Computed properties of Ti3RuOs2 (P-3m1)

Ti3RuOs2 was derived from TiOs (Pm-3m) by replacing 33.3% of the Os by Ru in an ordered pattern.

We optimised the atoms and lattice with plane-wave PBEsol in VASP, keeping the symmetry. For comparison we relaxed it with the machine-learned potential PET-OMAD-S.

Computing times, on virtual CPUs of a shared Intel Xeon server
Method | k-points | One run
PBEsol (VASP) | 9×9×7 | 85 s on 1 CPU
TPSS (VASP) | 9×9×7 | 3 min on 2 CPUs
PET-OMAD-S | n/a | under 1 s on 1 CPU
One run is the wall time to compute the 6-atom cell from scratch, at fixed geometry with those k-points, plus any analysis of its bands, orbitals and charges, which differs between methods.

The thermal expansion is from quasi-harmonic theory to first order, for the perfect crystal. Against 85 measured crystals, PBEsol's mean coefficient was typically 8% off in insulators and 12% in metals, mostly too low, and one time in ten a quarter off or more. The phonons were computed in supercells, with k-meshes of their own and a smearing of 0.3 eV. The learned potential's expansion is only a rough guide: typically 10% off PBEsol's, and at times a third or more. A metal's electrons add a small part, which the learned potential leaves out. The heat capacity is that of harmonic phonons and any free electrons at the static lattice, with the work of expansion. Against 97 measured crystals, PBEsol's heat capacity was typically 1.5% off, and one time in ten 5% or more.

Formation energy (eV/atom): PBEsol gives −0.735, PET-OMAD-S gives −0.700
Volume per atom (Å³): PBEsol gives 14.27, PET-OMAD-S gives 14.27
Mean linear thermal expansion coefficient at 300 K (10⁻⁶/K): PBEsol gives 5.80, PET-OMAD-S gives 7.25
Heat capacity at constant pressure at 300 K (J/(K·mol of atoms)): PBEsol gives 23.0, PET-OMAD-S gives 23.1

It has no band gap in PBEsol.

At 0 K, PBEsol finds no imaginary vibration at the zone centre.

The crystal is trigonal (P-3m1). Its primitive cell in fractional coordinates:
a, b, c = 4.32, 4.32, 5.296 Å; α, β, γ = 90°, 90°, 60°
Ti 0.3333 0.3333 0.8339
Ti 0.6667 0.6667 0.1661
Ti 0 0 0.5
Ru 0 0 0
Os 0.3333 0.3333 0.3328
Os 0.6667 0.6667 0.6672